Relaxed structures: Nb3Zr2N5

In Nb3Zr2N5, every Nb atom was replaced by Hf, Ta or W. Each began in the structure of Nb3Zr2N5, and the atoms and the lattice relaxed within its symmetry.

Nb3Zr2N5 (R-3m), unstable to distortion according to a learned potential, relaxed in PBE (VASP):
{"group": "R-3m", "cell": {"a": 3.17, "c": 38.909}, "sites": [["N", "3b", 0, 0, 0.5], ["N", "6c", 0, 0, 0.1015], ["N", "6c", 0, 0, 0.3004], ["Nb", "3a", 0, 0, 0], ["Nb", "6c", 0, 0, 0.1996], ["Zr", "6c", 0, 0, 0.4004]]}

W3Zr2N5 (R-3m), held on the lattice of Nb3Zr2N5, relaxed in PBE (VASP):
{"group": "R-3m", "cell": {"a": 3.17, "c": 38.907}, "sites": [["N", "3b", 0, 0, 0.5], ["N", "6c", 0, 0, 0.1025], ["N", "6c", 0, 0, 0.3009], ["W", "3a", 0, 0, 0], ["W", "6c", 0, 0, 0.202], ["Zr", "6c", 0, 0, 0.4013]]}
